Relaxed structures: Si3N4

Hydrostatic pressure was applied to Si3N4. The atoms and the lattice relaxed at each pressure.

Si3N4 (P63/m), at 2.5 GPa, relaxed in PBEsol (Quantum ESPRESSO):
{"group": "P6_3/m", "cell": {"a": 7.601, "c": 2.903}, "sites": [["N", "2d", "1/3", "2/3", 0.75], ["N", "6h", 0.029, 0.3298, 0.25], ["Si", "6h", 0.1733, 0.4064, 0.75]]}

Si3N4 (P63/m), at 7.5 GPa, relaxed in PBEsol (Quantum ESPRESSO):
{"group": "P6_3/m", "cell": {"a": 7.55, "c": 2.886}, "sites": [["N", "2d", "1/3", "2/3", 0.75], ["N", "6h", 0.0278, 0.3295, 0.25], ["Si", "6h", 0.1721, 0.4065, 0.75]]}
